Relaxed structures: MgCuSn

One point defect at a time was put into MgCuSn: Sn vacancy; Mg-on-Sn antisite. The perfect cell has 24 atoms. Its lattice was held, and the atoms relaxed.

A neutral Mg-on-Sn antisite in MgCuSn (F-43m), 24-atom cell, relaxed in PBEsol (VASP):
{"group": "F-43m", "cell": {"a": 12.311}, "sites": [["Cu", "16e", 0.1228, 0.1228, 0.6228], ["Cu", "16e", 0.1249, 0.1249, 0.1249], ["Mg", "4a", 0, 0, 0], ["Mg", "4b", 0, 0, 0.5], ["Mg", "4d", 0.25, 0.25, 0.75], ["Mg", "24g", 0.0021, 0.25, 0.25], ["Sn", "4c", 0.25, 0.25, 0.25], ["Sn", "24f", 0, 0, 0.2487]]}
